Relaxed structures: InSbO3

In InSbO3, every In atom was replaced by Al, Sc or Y. Each began in the structure of InSbO3, and the atoms and the lattice relaxed within its symmetry.

InSbO3 (R3m), relaxed in LDA (Quantum ESPRESSO):
{"group": "R3m", "cell": {"a": 5.878, "c": 7.524}, "sites": [["In", "3a", 0, 0, 0.0002], ["O", "9b", 0.1851, 0.3702, 0.8884], ["Sb", "3a", 0, 0, 0.3975]]}

InSbO3 (R3m), relaxed in LAK (VASP):
{"group": "R3m", "cell": {"a": 6.015, "c": 7.767}, "sites": [["In", "3a", 0, 0, 0.9999], ["O", "9b", 0.1859, 0.3718, 0.891], ["Sb", "3a", 0, 0, 0.3899]]}

InSbO3 (R3m), relaxed in PBE0 (VASP):
{"group": "R3m", "cell": {"a": 5.953, "c": 7.738}, "sites": [["In", "3a", 0, 0, 0.0015], ["O", "9b", 0.1851, 0.3702, 0.8907], ["Sb", "3a", 0, 0, 0.3892]]}

InSbO3 (R3m), relaxed in vdW-DF-C09 (SIESTA):
{"group": "R3m", "cell": {"a": 5.991, "c": 7.659}, "sites": [["In", "3a", 0, 0, 0], ["O", "9b", 0.1852, 0.3705, 0.8871], ["Sb", "3a", 0, 0, 0.4014]]}

AlSbO3 (R3m), relaxed in LAK (VASP):
{"group": "R3m", "cell": {"a": 5.437, "c": 6.843}, "sites": [["Al", "3a", 0, 0, 0.0036], ["O", "9b", 0.1754, 0.3508, 0.8799], ["Sb", "3a", 0, 0, 0.4197]]}

AlSbO3 (R3m), relaxed in PBE0 (VASP):
{"group": "R3m", "cell": {"a": 5.379, "c": 6.778}, "sites": [["Al", "3a", 0, 0, 0.005], ["O", "9b", 0.1752, 0.3505, 0.8785], ["Sb", "3a", 0, 0, 0.4222]]}

AlSbO3 (R3m), relaxed in vdW-DF-C09 (SIESTA):
{"group": "R3m", "cell": {"a": 5.371, "c": 6.737}, "sites": [["Al", "3a", 0, 0, 0.0084], ["O", "9b", 0.1743, 0.3485, 0.8716], ["Sb", "3a", 0, 0, 0.4397]]}

ScSbO3 (R3m), relaxed in LAK (VASP):
{"group": "R3m", "cell": {"a": 5.908, "c": 7.541}, "sites": [["O", "9b", 0.1827, 0.3654, 0.8891], ["Sb", "3a", 0, 0, 0.394], ["Sc", "3a", 0, 0, 0.0014]]}

ScSbO3 (R3m), relaxed in PBE0 (VASP):
{"group": "R3m", "cell": {"a": 5.853, "c": 7.508}, "sites": [["O", "9b", 0.182, 0.364, 0.889], ["Sb", "3a", 0, 0, 0.3937], ["Sc", "3a", 0, 0, 0.0022]]}

ScSbO3 (R3m), relaxed in vdW-DF-C09 (SIESTA):
{"group": "R3m", "cell": {"a": 5.825, "c": 7.366}, "sites": [["O", "9b", 0.1806, 0.3613, 0.8839], ["Sb", "3a", 0, 0, 0.4086], ["Sc", "3a", 0, 0, 0.0027]]}

YSbO3 (R3m), relaxed in LDA (Quantum ESPRESSO):
{"group": "R3m", "cell": {"a": 6.141, "c": 7.72}, "sites": [["O", "9b", 0.1882, 0.3763, 0.8925], ["Sb", "3a", 0, 0, 0.3883], ["Y", "3a", 0, 0, 0.9971]]}

YSbO3 (R3m), relaxed in LAK (VASP):
{"group": "R3m", "cell": {"a": 6.261, "c": 7.989}, "sites": [["O", "9b", 0.1888, 0.3775, 0.8946], ["Sb", "3a", 0, 0, 0.3819], ["Y", "3a", 0, 0, 0.9971]]}

YSbO3 (R3m), relaxed in PBE0 (VASP):
{"group": "R3m", "cell": {"a": 6.199, "c": 7.994}, "sites": [["O", "9b", 0.1878, 0.3757, 0.8942], ["Sb", "3a", 0, 0, 0.3801], ["Y", "3a", 0, 0, 0.0002]]}

YSbO3 (R3m), relaxed in vdW-DF-C09 (SIESTA):
{"group": "R3m", "cell": {"a": 6.204, "c": 7.83}, "sites": [["O", "9b", 0.1869, 0.3738, 0.8905], ["Sb", "3a", 0, 0, 0.3924], ["Y", "3a", 0, 0, 0.999]]}

ScSbO3 (R3m), held on the lattice of InSbO3, relaxed in r2SCAN (VASP):
{"group": "R3m", "cell": {"a": 5.967, "c": 7.699}, "sites": [["O", "9b", 0.1818, 0.3637, 0.8911], ["Sb", "3a", 0, 0, 0.388], ["Sc", "3a", 0, 0, 0.0015]]}

ScSbO3 (R3m), held on the lattice of InSbO3, relaxed in PBEsol (VASP):
{"group": "R3m", "cell": {"a": 5.944, "c": 7.696}, "sites": [["O", "9b", 0.181, 0.362, 0.8904], ["Sb", "3a", 0, 0, 0.3895], ["Sc", "3a", 0, 0, 0.0022]]}

ScSbO3 (R3m), held on the lattice of InSbO3, relaxed in LAK (VASP):
{"group": "R3m", "cell": {"a": 6.015, "c": 7.767}, "sites": [["O", "9b", 0.1823, 0.3646, 0.8915], ["Sb", "3a", 0, 0, 0.3869], ["Sc", "3a", 0, 0, 0.0012]]}

ScSbO3 (R3m), held on the lattice of InSbO3, relaxed in PBE0 (VASP):
{"group": "R3m", "cell": {"a": 5.953, "c": 7.739}, "sites": [["O", "9b", 0.1815, 0.3631, 0.8914], ["Sb", "3a", 0, 0, 0.3863], ["Sc", "3a", 0, 0, 0.0022]]}

ScSbO3 (R3m), held on the lattice of InSbO3, relaxed in HSE06 (VASP):
{"group": "R3m", "cell": {"a": 5.954, "c": 7.748}, "sites": [["O", "9b", 0.1815, 0.363, 0.8915], ["Sb", "3a", 0, 0, 0.386], ["Sc", "3a", 0, 0, 0.0022]]}

ScSbO3 (R3m), held on the lattice of InSbO3, relaxed in vdW-DF-C09 (SIESTA):
{"group": "R3m", "cell": {"a": 5.991, "c": 7.659}, "sites": [["O", "9b", 0.1801, 0.3602, 0.8876], ["Sb", "3a", 0, 0, 0.397], ["Sc", "3a", 0, 0, 0.0029]]}
